Relaxed structures: SiGe

Superlattices of SiGe and TiGe were built with (001) interfaces. Each has n planes of Si and then n of Ti, and n was varied. Each stands free: its atoms and lattice relaxed, so the two kinds of layer share one in-plane lattice. The two pure crystals are given unstrained, in the same structure.

TiSiGe2 (P-4m2), 1 + 1 superlattice, unstable to distortion according to a learned potential, relaxed in PBE:
{"group": "P-4m2", "cell": {"a": 3.932, "c": 6.135}, "sites": [["Ge", "2g", 0, 0.5, 0.7321], ["Si", "1d", 0, 0, 0.5], ["Ti", "1b", 0.5, 0.5, 0]]}

TiSiGe2 (P-4m2), 2 + 2 superlattice, unstable to distortion according to a learned potential, relaxed in PBE:
{"group": "P-4m2", "cell": {"a": 3.984, "c": 11.896}, "sites": [["Ge", "1a", 0, 0, 0], ["Ge", "1d", 0, 0, 0.5], ["Ge", "2f", 0.5, 0.5, 0.2647], ["Si", "2g", 0, 0.5, 0.3818], ["Ti", "2g", 0, 0.5, 0.8723]]}

TiSiGe2 (P-4m2), 3 + 3 superlattice, unstable to distortion according to a learned potential, relaxed in PBE:
{"group": "P-4m2", "cell": {"a": 3.974, "c": 17.853}, "sites": [["Ge", "2g", 0, 0.5, 0.0871], ["Ge", "2g", 0, 0.5, 0.4217], ["Ge", "2g", 0, 0.5, 0.7351], ["Si", "1c", 0.5, 0.5, 0.5], ["Si", "2e", 0, 0, 0.3426], ["Ti", "1a", 0, 0, 0], ["Ti", "2f", 0.5, 0.5, 0.1728]]}
